Relaxed structures: HfRu

A uniaxial stress strained HfRu along [111]. Positive strain is tensile. The atoms and the rest of the lattice relaxed, so that the only stress is the imposed one.

HfRu (Pm-3m), relaxed in BLYP (Quantum ESPRESSO):
{"group": "Pm-3m", "cell": {"a": 3.284}, "sites": [["Hf", "1b", 0.5, 0.5, 0.5], ["Ru", "1a", 0, 0, 0]]}

HfRu (Pm-3m), -1.5% uniaxial strain along [111], relaxed in r2SCAN (VASP):
{"group": "R-3m", "cell": {"a": 4.583, "c": 5.502}, "sites": [["Hf", "3b", 0, 0, 0.5], ["Ru", "3a", 0, 0, 0]]}

HfRu (Pm-3m), -1.5% uniaxial strain along [111], relaxed in PBEsol (VASP):
{"group": "R-3m", "cell": {"a": 4.552, "c": 5.464}, "sites": [["Hf", "3b", 0, 0, 0.5], ["Ru", "3a", 0, 0, 0]]}

HfRu (Pm-3m), -1.5% uniaxial strain along [111], relaxed in BLYP (Quantum ESPRESSO):
{"group": "R-3m", "cell": {"a": 4.669, "c": 5.603}, "sites": [["Hf", "3b", 0, 0, 0.5], ["Ru", "3a", 0, 0, 0]]}

HfRu (Pm-3m), -1.5% uniaxial strain along [111], relaxed in LAK (VASP):
{"group": "R-3m", "cell": {"a": 4.637, "c": 5.568}, "sites": [["Hf", "3b", 0, 0, 0.5], ["Ru", "3a", 0, 0, 0]]}

HfRu (Pm-3m), +1.5% uniaxial strain along [111], relaxed in r2SCAN (VASP):
{"group": "R-3m", "cell": {"a": 4.539, "c": 5.669}, "sites": [["Hf", "3b", 0, 0, 0.5], ["Ru", "3a", 0, 0, 0]]}

HfRu (Pm-3m), +1.5% uniaxial strain along [111], relaxed in PBEsol (VASP):
{"group": "R-3m", "cell": {"a": 4.508, "c": 5.631}, "sites": [["Hf", "3b", 0, 0, 0.5], ["Ru", "3a", 0, 0, 0]]}

HfRu (Pm-3m), +1.5% uniaxial strain along [111], relaxed in BLYP (Quantum ESPRESSO):
{"group": "R-3m", "cell": {"a": 4.622, "c": 5.774}, "sites": [["Hf", "3b", 0, 0, 0.5], ["Ru", "3a", 0, 0, 0]]}

HfRu (Pm-3m), +1.5% uniaxial strain along [111], relaxed in LAK (VASP):
{"group": "R-3m", "cell": {"a": 4.595, "c": 5.738}, "sites": [["Hf", "3b", 0, 0, 0.5], ["Ru", "3a", 0, 0, 0]]}

HfRu (Pm-3m), +3% uniaxial strain along [111], relaxed in r2SCAN (VASP):
{"group": "R-3m", "cell": {"a": 4.518, "c": 5.753}, "sites": [["Hf", "3b", 0, 0, 0.5], ["Ru", "3a", 0, 0, 0]]}

HfRu (Pm-3m), +3% uniaxial strain along [111], relaxed in PBEsol (VASP):
{"group": "R-3m", "cell": {"a": 4.487, "c": 5.714}, "sites": [["Hf", "3b", 0, 0, 0.5], ["Ru", "3a", 0, 0, 0]]}

HfRu (Pm-3m), +3% uniaxial strain along [111], relaxed in BLYP (Quantum ESPRESSO):
{"group": "R-3m", "cell": {"a": 4.599, "c": 5.859}, "sites": [["Hf", "3b", 0, 0, 0.5], ["Ru", "3a", 0, 0, 0]]}

HfRu (Pm-3m), +3% uniaxial strain along [111], relaxed in LAK (VASP):
{"group": "R-3m", "cell": {"a": 4.574, "c": 5.823}, "sites": [["Hf", "3b", 0, 0, 0.5], ["Ru", "3a", 0, 0, 0]]}

HfRu (Pm-3m), +3% uniaxial strain along [111], other dimensions held, relaxed in r2SCAN (VASP):
{"group": "R-3m", "cell": {"a": 4.561, "c": 5.753}, "sites": [["Hf", "3b", 0, 0, 0.5], ["Ru", "3a", 0, 0, 0]]}

HfRu (Pm-3m), +3% uniaxial strain along [111], other dimensions held, relaxed in PBEsol (VASP):
{"group": "R-3m", "cell": {"a": 4.529, "c": 5.714}, "sites": [["Hf", "3b", 0, 0, 0.5], ["Ru", "3a", 0, 0, 0]]}

HfRu (Pm-3m), +3% uniaxial strain along [111], other dimensions held, relaxed in BLYP (Quantum ESPRESSO):
{"group": "R-3m", "cell": {"a": 4.645, "c": 5.859}, "sites": [["Hf", "3b", 0, 0, 0.5], ["Ru", "3a", 0, 0, 0]]}

HfRu (Pm-3m), +3% uniaxial strain along [111], other dimensions held, relaxed in LAK (VASP):
{"group": "R-3m", "cell": {"a": 4.616, "c": 5.823}, "sites": [["Hf", "3b", 0, 0, 0.5], ["Ru", "3a", 0, 0, 0]]}
